Relaxed structures: CaPb15Se16

A second Ca atom was put on Pb sites at different distances from the first, in Ca-doped PbSe. All runs used one cell of 32 atoms, in which the atoms and the lattice relaxed.

CaPb15Se16 (Im-3m), relaxed in r2SCAN (VASP):
{"group": "Im-3m", "cell": {"a": 12.335}, "sites": [["Ca", "2a", 0, 0, 0], ["Pb", "6b", 0, 0, 0.5], ["Pb", "24h", 0, 0.2495, 0.2495], ["Se", "8c", 0.25, 0.25, 0.25], ["Se", "12d", 0, 0.25, 0.5], ["Se", "12e", 0, 0, 0.2449]]}

CaPb15Se16 (Im-3m), relaxed in PBEsol (VASP):
{"group": "Im-3m", "cell": {"a": 12.188}, "sites": [["Ca", "2a", 0, 0, 0], ["Pb", "6b", 0, 0, 0.5], ["Pb", "24h", 0, 0.2495, 0.2495], ["Se", "8c", 0.25, 0.25, 0.25], ["Se", "12d", 0, 0.25, 0.5], ["Se", "12e", 0, 0, 0.2451]]}

CaPb7Se8 (Fmm2), close pair, relaxed in r2SCAN (VASP):
{"group": "Fmm2", "cell": {"a": 12.313, "b": 17.421, "c": 17.405}, "sites": [["Ca", "4a", 0, 0, 0.1255], ["Ca", "4a", 0, 0, 0.3746], ["Pb", "4a", 0, 0, 0.6244], ["Pb", "4a", 0, 0, 0.8756], ["Pb", "8c", 0, 0.2494, 0.3749], ["Pb", "8c", 0, 0.2494, 0.1252], ["Pb", "16e", 0.2492, 0.1245, 0.25], ["Pb", "16e", 0.25, 0.1245, 0], ["Se", "8b", 0.25, 0.25, 0.125], ["Se", "8b", 0.25, 0.25, 0.375], ["Se", "8c", 0, 0.1206, 0.25], ["Se", "8c", 0, 0.1222, 0.003], ["Se", "8c", 0, 0.1222, 0.497], ["Se", "8c", 0, 0.1249, 0.75], ["Se", "8d", 0.2449, 0, 0.375], ["Se", "8d", 0.2449, 0, 0.125]]}

CaPb7Se8 (Fmm2), close pair, relaxed in PBEsol (VASP):
{"group": "Fmm2", "cell": {"a": 12.168, "b": 17.216, "c": 17.199}, "sites": [["Ca", "4a", 0, 0, 0.1254], ["Ca", "4a", 0, 0, 0.3746], ["Pb", "4a", 0, 0, 0.6245], ["Pb", "4a", 0, 0, 0.8757], ["Pb", "8c", 0, 0.2494, 0.375], ["Pb", "8c", 0, 0.2495, 0.1253], ["Pb", "16e", 0.2492, 0.1245, 0.2501], ["Pb", "16e", 0.25, 0.1246, 0.5001], ["Se", "8b", 0.25, 0.25, 0.1249], ["Se", "8b", 0.25, 0.25, 0.3748], ["Se", "8c", 0, 0.1206, 0.2499], ["Se", "8c", 0, 0.1224, 0.0027], ["Se", "8c", 0, 0.1224, 0.4971], ["Se", "8c", 0, 0.1249, 0.7499], ["Se", "8d", 0.2451, 0, 0.1248], ["Se", "8d", 0.2451, 0, 0.3749]]}

CaPb7Se8 (P4/mmm), far pair, relaxed in r2SCAN (VASP):
{"group": "P4/mmm", "cell": {"a": 8.706, "c": 6.156}, "sites": [["Ca", "1a", 0, 0, 0], ["Pb", "1c", 0.5, 0.5, 0], ["Pb", "2f", 0, 0.5, 0], ["Pb", "4k", 0.2491, 0.2491, 0.5], ["Se", "1b", 0, 0, 0.5], ["Se", "1d", 0.5, 0.5, 0.5], ["Se", "2e", 0, 0.5, 0.5], ["Se", "4j", 0.2448, 0.2448, 0]]}

CaPb7Se8 (P4/mmm), far pair, relaxed in PBEsol (VASP):
{"group": "P4/mmm", "cell": {"a": 8.604, "c": 6.083}, "sites": [["Ca", "1a", 0, 0, 0], ["Pb", "1c", 0.5, 0.5, 0], ["Pb", "2f", 0, 0.5, 0], ["Pb", "4k", 0.2492, 0.2492, 0.5], ["Se", "1b", 0, 0, 0.5], ["Se", "1d", 0.5, 0.5, 0.5], ["Se", "2e", 0, 0.5, 0.5], ["Se", "4j", 0.2451, 0.2451, 0]]}
